Computed properties of HfZrTi4N6 (C2/m)

The starting structure is that of TiN (Fm-3m), with 1/6 of the Ti replaced by Zr and 1/6 of the Ti replaced by Hf in one ordered arrangement.

How was it computed?
Quantum ESPRESSO relaxed the cell in PBEsol, with GBRV 1.5 ultrasoft PBEsol pseudopotentials, cutoffs of 45 Ry for the orbitals and 360 Ry for the density, and Gaussian smearing of 0.1 eV. A copy was also relaxed with the machine-learned potential MACE-MPA-0.

Computing times, on virtual CPUs of a shared server
Method | k-points | One run
PBEsol (Quantum ESPRESSO) | 8×8×5 | 3 min on 8 CPUs
r2SCAN (VASP) | 8×8×5 | not given
MACE-MPA-0 | n/a | under 1 s on 1 CPU
One run is the wall time to compute the 12-atom cell from scratch, at fixed geometry with those k-points, plus any analysis of its bands, orbitals and charges, which differs between methods.

The density of states is a broadened average over interpolated bands, and can be 20% or more from the value at the Fermi level itself.

Where are the atoms?
The crystal is monoclinic (C2/m). Its primitive cell in POSCAR format:
HfZrTi4N6
1.0
4.8362 -2.1691 -0.0004
4.8362 2.1691 -0.0004
-1.935 0 5.7995
N Ti Zr Hf
6 4 1 1
Direct
0.5 0.5 0.5
0.5 0.5 0
0.8265 0.8265 0.1599
0.1731 0.1731 0.3337
0.8269 0.8269 0.6663
0.1735 0.1735 0.8401
0.3292 0.3292 0.6638
0.6686 0.6686 0.8326
0.3314 0.3314 0.1674
0.6708 0.6708 0.3362
0 0 0.5
0 0 0

What is known of its stability?
At 0 K, MACE-MPA-0 finds no imaginary vibration in a supercell of 48 atoms.

What does the calculation predict?
Property | PBEsol | MACE-MPA-0
Formation energy (eV/atom) | −1.919 | −1.741
Volume per atom (Å³) | 10.14 | 10.46
Bulk modulus (GPa) | n/a | 253
Density of states within 0.4 eV of E_F (states/eV per atom) | 0.40 | n/a

It has no band gap in PBEsol, and the states at the Fermi level are mainly Ti d.